Relaxed structures: SnPtSSe3

In SnPtSSe3, one S atom in 4 was replaced by P, Br or Bi. All runs used one cell of 24 atoms, in which the atoms and the lattice relaxed.

P substituting for S in SnPtSSe3 (P3m1), 1 in 4, relaxed in r2SCAN+D3(BJ) (VASP):
{"group": "P3m1", "cell": {"a": 7.521, "c": 10.843}, "sites": [["P", "1a", 0, 0, 0.654], ["Pt", "1b", "1/3", "2/3", 0.9884], ["Pt", "3d", 0.333, 0.1665, 0.9899], ["S", "3d", 0.0063, 0.5031, 0.6451], ["Se", "1a", 0, 0, 0.1085], ["Se", "1c", "2/3", "1/3", 0.3757], ["Se", "1c", "2/3", "1/3", 0.8731], ["Se", "3d", 0.0003, 0.5002, 0.1079], ["Se", "3d", 0.165, 0.3301, 0.8726], ["Se", "3d", 0.1664, 0.3328, 0.3639], ["Sn", "1b", "1/3", "2/3", 0.507], ["Sn", "3d", 0.3269, 0.1634, 0.5184]]}

P substituting for S in SnPtSSe3 (P3m1), 1 in 4, relaxed in PBE+D3(BJ) (VASP):
{"group": "P3m1", "cell": {"a": 7.577, "c": 10.316}, "sites": [["P", "1a", 0, 0, 0.6622], ["Pt", "1b", "1/3", "2/3", 0.99], ["Pt", "3d", 0.3331, 0.1666, 0.9919], ["S", "3d", 0.0054, 0.5027, 0.6513], ["Se", "1a", 0, 0, 0.1153], ["Se", "1c", "2/3", "1/3", 0.3655], ["Se", "1c", "2/3", "1/3", 0.8698], ["Se", "3d", 0.0004, 0.5002, 0.1146], ["Se", "3d", 0.1647, 0.3294, 0.8687], ["Se", "3d", 0.1665, 0.3329, 0.3533], ["Sn", "1b", "1/3", "2/3", 0.5062], ["Sn", "3d", 0.3261, 0.1631, 0.5172]]}

Br substituting for S in SnPtSSe3 (P3m1), 1 in 4, relaxed in r2SCAN+D3(BJ) (VASP):
{"group": "P3m1", "cell": {"a": 7.502, "c": 11.696}, "sites": [["Br", "1a", 0, 0, 0.6507], ["Pt", "1b", "1/3", "2/3", 0], ["Pt", "3d", 0.3334, 0.1667, 0.9994], ["S", "3d", 0.5012, 0.0025, 0.6291], ["Se", "1a", 0, 0, 0.1095], ["Se", "1c", "2/3", "1/3", 0.3562], ["Se", "1c", "2/3", "1/3", 0.889], ["Se", "3d", 0.0001, 0.5, 0.1095], ["Se", "3d", 0.1671, 0.3343, 0.3694], ["Se", "3d", 0.1673, 0.3346, 0.8898], ["Sn", "1b", "1/3", "2/3", 0.509], ["Sn", "3d", 0.3477, 0.1739, 0.498]]}

Br substituting for S in SnPtSSe3 (P3m1), 1 in 4, relaxed in PBE+D3(BJ) (VASP):
{"group": "P3m1", "cell": {"a": 7.565, "c": 11.039}, "sites": [["Br", "1a", 0, 0, 0.658], ["Pt", "1b", "1/3", "2/3", 0.0014], ["Pt", "3d", 0.3335, 0.1667, 0.0002], ["S", "3d", 0.5013, 0.0027, 0.6376], ["Se", "1a", 0, 0, 0.1158], ["Se", "1c", "2/3", "1/3", 0.3452], ["Se", "1c", "2/3", "1/3", 0.8841], ["Se", "3d", 0.0002, 0.5001, 0.1159], ["Se", "3d", 0.1676, 0.3352, 0.3593], ["Se", "3d", 0.1677, 0.3355, 0.8854], ["Sn", "1b", "1/3", "2/3", 0.5098], ["Sn", "3d", 0.3479, 0.1739, 0.4969]]}

Bi substituting for S in SnPtSSe3 (P3m1), 1 in 4, relaxed in r2SCAN+D3(BJ) (VASP):
{"group": "P3m1", "cell": {"a": 7.565, "c": 11.199}, "sites": [["Bi", "1a", 0, 0, 0.6791], ["Pt", "1b", "1/3", "2/3", 0.9982], ["Pt", "3d", 0.3336, 0.1668, 0.9973], ["S", "3d", 0.0055, 0.5027, 0.6321], ["Se", "1a", 0, 0, 0.1117], ["Se", "1c", "2/3", "1/3", 0.3653], ["Se", "1c", "2/3", "1/3", 0.8829], ["Se", "3d", 0.1662, 0.3325, 0.8847], ["Se", "3d", 0.1685, 0.337, 0.3584], ["Se", "3d", 0.5006, 0.0011, 0.1107], ["Sn", "1b", "1/3", "2/3", 0.503], ["Sn", "3d", 0.3345, 0.1672, 0.5035]]}

Bi substituting for S in SnPtSSe3 (P3m1), 1 in 4, relaxed in PBE+D3(BJ) (VASP):
{"group": "P3m1", "cell": {"a": 7.632, "c": 10.628}, "sites": [["Bi", "1a", 0, 0, 0.683], ["Pt", "1b", "1/3", "2/3", 0.0018], ["Pt", "3d", 0.3339, 0.167, 0.0013], ["S", "3d", 0.0054, 0.5027, 0.6373], ["Se", "1a", 0, 0, 0.1209], ["Se", "1c", "2/3", "1/3", 0.3523], ["Se", "1c", "2/3", "1/3", 0.8813], ["Se", "3d", 0.1664, 0.3328, 0.8836], ["Se", "3d", 0.1693, 0.3386, 0.3452], ["Se", "3d", 0.5002, 0.0004, 0.1192], ["Sn", "1b", "1/3", "2/3", 0.502], ["Sn", "3d", 0.3344, 0.1672, 0.4995]]}
